Relaxed structures: ZrGe5N8

In ZrGe5N8, every Ge atom was replaced by Si or Sn. Each began in the structure of ZrGe5N8, and the atoms and the lattice relaxed within its symmetry.

ZrGe5N8 (R-3m), relaxed in r2SCAN (our DFT code):
{"group": "R-3m", "cell": {"a": 5.947, "c": 14.588}, "sites": [["Ge", "6c", 0, 0, 0.1196], ["Ge", "9e", 0, 0.5, 0], ["N", "6c", 0, 0, 0.2593], ["N", "18h", 0.0077, 0.5038, 0.2572], ["Zr", "3b", 0, 0, 0.5]]}

ZrGe5N8 (R-3m), relaxed in PBEsol (our DFT code):
{"group": "R-3m", "cell": {"a": 5.956, "c": 14.563}, "sites": [["Ge", "6c", 0, 0, 0.1198], ["Ge", "9e", 0, 0.5, 0], ["N", "6c", 0, 0, 0.2594], ["N", "18h", 0.008, 0.504, 0.2568], ["Zr", "3b", 0, 0, 0.5]]}

ZrGe5N8 (R-3m), relaxed in AM05 (VASP):
{"group": "R-3m", "cell": {"a": 5.949, "c": 14.546}, "sites": [["Ge", "6c", 0, 0, 0.1196], ["Ge", "9e", 0, 0.5, 0], ["N", "6c", 0, 0, 0.2593], ["N", "18h", 0.0076, 0.5038, 0.2568], ["Zr", "3b", 0, 0, 0.5]]}

ZrGe5N8 (R-3m), relaxed in MS1 (VASP):
{"group": "R-3m", "cell": {"a": 5.96, "c": 14.662}, "sites": [["Ge", "6c", 0, 0, 0.1186], ["Ge", "9e", 0, 0.5, 0], ["N", "6c", 0, 0, 0.2607], ["N", "18h", 0.0069, 0.5034, 0.2568], ["Zr", "3b", 0, 0, 0.5]]}

ZrGe5N8 (R-3m), relaxed in LDA (CP2K):
{"group": "R-3m", "cell": {"a": 5.897, "c": 14.424}, "sites": [["Ge", "6c", 0, 0, 0.1195], ["Ge", "9e", 0, 0.5, 0], ["N", "6c", 0, 0, 0.2597], ["N", "18h", 0.007, 0.5035, 0.2568], ["Zr", "3b", 0, 0, 0.5]]}

ZrSi5N8 (R-3m), relaxed in r2SCAN (our DFT code):
{"group": "R-3m", "cell": {"a": 5.638, "c": 14.085}, "sites": [["N", "6c", 0, 0, 0.2581], ["N", "18h", 0.0014, 0.5007, 0.2606], ["Si", "6c", 0, 0, 0.1181], ["Si", "9e", 0, 0.5, 0], ["Zr", "3b", 0, 0, 0.5]]}

ZrSi5N8 (R-3m), relaxed in AM05 (VASP):
{"group": "R-3m", "cell": {"a": 5.639, "c": 14.043}, "sites": [["N", "6c", 0, 0, 0.2577], ["N", "18h", 0.0016, 0.5008, 0.2606], ["Si", "6c", 0, 0, 0.1189], ["Si", "9e", 0, 0.5, 0], ["Zr", "3b", 0, 0, 0.5]]}

ZrSi5N8 (R-3m), relaxed in MS1 (VASP):
{"group": "R-3m", "cell": {"a": 5.65, "c": 14.099}, "sites": [["N", "6c", 0, 0, 0.2586], ["N", "18h", 0.0013, 0.5007, 0.2606], ["Si", "6c", 0, 0, 0.1179], ["Si", "9e", 0, 0.5, 0], ["Zr", "3b", 0, 0, 0.5]]}

ZrSi5N8 (R-3m), relaxed in LDA (CP2K):
{"group": "R-3m", "cell": {"a": 5.606, "c": 13.97}, "sites": [["N", "6c", 0, 0, 0.2582], ["N", "18h", 0.0017, 0.5008, 0.2606], ["Si", "6c", 0, 0, 0.1188], ["Si", "9e", 0, 0.5, 0], ["Zr", "3b", 0, 0, 0.5]]}

ZrSn5N8 (R-3m), relaxed in PBEsol (our DFT code):
{"group": "R-3m", "cell": {"a": 6.435, "c": 15.559}, "sites": [["N", "6c", 0, 0, 0.2596], ["N", "18h", 0.0212, 0.5106, 0.2523], ["Sn", "6c", 0, 0, 0.1226], ["Sn", "9e", 0, 0.5, 0], ["Zr", "3b", 0, 0, 0.5]]}

ZrSn5N8 (R-3m), relaxed in MS1 (VASP):
{"group": "R-3m", "cell": {"a": 6.449, "c": 15.665}, "sites": [["N", "6c", 0, 0, 0.2598], ["N", "18h", 0.0215, 0.5108, 0.2529], ["Sn", "6c", 0, 0, 0.1233], ["Sn", "9e", 0, 0.5, 0], ["Zr", "3b", 0, 0, 0.5]]}

ZrSn5N8 (R-3m), relaxed in LDA (CP2K):
{"group": "R-3m", "cell": {"a": 6.373, "c": 15.367}, "sites": [["N", "6c", 0, 0, 0.2597], ["N", "18h", 0.02, 0.51, 0.2524], ["Sn", "6c", 0, 0, 0.1225], ["Sn", "9e", 0, 0.5, 0], ["Zr", "3b", 0, 0, 0.5]]}

ZrSi5N8 (R-3m), held on the lattice of ZrGe5N8, relaxed in r2SCAN (our DFT code):
{"group": "R-3m", "cell": {"a": 5.947, "c": 14.588}, "sites": [["N", "6c", 0, 0, 0.2671], ["N", "18h", 0.001, 0.5005, 0.2585], ["Si", "6c", 0, 0, 0.112], ["Si", "9e", 0, 0.5, 0], ["Zr", "3b", 0, 0, 0.5]]}

ZrSi5N8 (R-3m), held on the lattice of ZrGe5N8, relaxed in PBEsol (our DFT code):
{"group": "R-3m", "cell": {"a": 5.956, "c": 14.563}, "sites": [["N", "6c", 0, 0, 0.2658], ["N", "18h", 0.0019, 0.5009, 0.2585], ["Si", "6c", 0, 0, 0.113], ["Si", "9e", 0, 0.5, 0], ["Zr", "3b", 0, 0, 0.5]]}

ZrSi5N8 (R-3m), held on the lattice of ZrGe5N8, relaxed in AM05 (VASP):
{"group": "R-3m", "cell": {"a": 5.949, "c": 14.547}, "sites": [["N", "6c", 0, 0, 0.2652], ["N", "18h", 0.002, 0.501, 0.2586], ["Si", "6c", 0, 0, 0.1132], ["Si", "9e", 0, 0.5, 0], ["Zr", "3b", 0, 0, 0.5]]}

ZrSi5N8 (R-3m), held on the lattice of ZrGe5N8, relaxed in MS1 (VASP):
{"group": "R-3m", "cell": {"a": 5.96, "c": 14.66}, "sites": [["N", "6c", 0, 0, 0.2683], ["N", "18h", 0.0009, 0.5005, 0.2584], ["Si", "6c", 0, 0, 0.111], ["Si", "9e", 0, 0.5, 0], ["Zr", "3b", 0, 0, 0.5]]}

ZrSi5N8 (R-3m), held on the lattice of ZrGe5N8, relaxed in LDA (CP2K):
{"group": "R-3m", "cell": {"a": 5.897, "c": 14.425}, "sites": [["N", "6c", 0, 0, 0.2647], ["N", "18h", 0.0023, 0.5011, 0.2587], ["Si", "6c", 0, 0, 0.1142], ["Si", "9e", 0, 0.5, 0], ["Zr", "3b", 0, 0, 0.5]]}
